Relaxed structures: VC

In VC, every V atom was replaced by Zr, Nb or Ta. Each began in the structure of VC, and the atoms and the lattice relaxed within its symmetry.

VC (Fm-3m), relaxed in PBE (VASP):
{"group": "Fm-3m", "cell": {"a": 4.158}, "sites": [["C", "4b", 0, 0, 0.5], ["V", "4a", 0, 0, 0]]}

VC (Fm-3m), relaxed in r2SCAN+rVV10 (VASP):
{"group": "Fm-3m", "cell": {"a": 4.141}, "sites": [["C", "4b", 0, 0, 0.5], ["V", "4a", 0, 0, 0]]}

ZrC (Fm-3m), relaxed in PBE (VASP):
{"group": "Fm-3m", "cell": {"a": 4.71}, "sites": [["C", "4b", 0, 0, 0.5], ["Zr", "4a", 0, 0, 0]]}

NbC (Fm-3m), relaxed in PBE (VASP):
{"group": "Fm-3m", "cell": {"a": 4.483}, "sites": [["C", "4b", 0, 0, 0.5], ["Nb", "4a", 0, 0, 0]]}

TaC (Fm-3m), relaxed in PBE (VASP):
{"group": "Fm-3m", "cell": {"a": 4.479}, "sites": [["C", "4b", 0, 0, 0.5], ["Ta", "4a", 0, 0, 0]]}

NbC (Fm-3m), held on the lattice of VC, relaxed in PBE (VASP):
{"group": "Fm-3m", "cell": {"a": 4.158}, "sites": [["C", "4b", 0, 0, 0.5], ["Nb", "4a", 0, 0, 0]]}
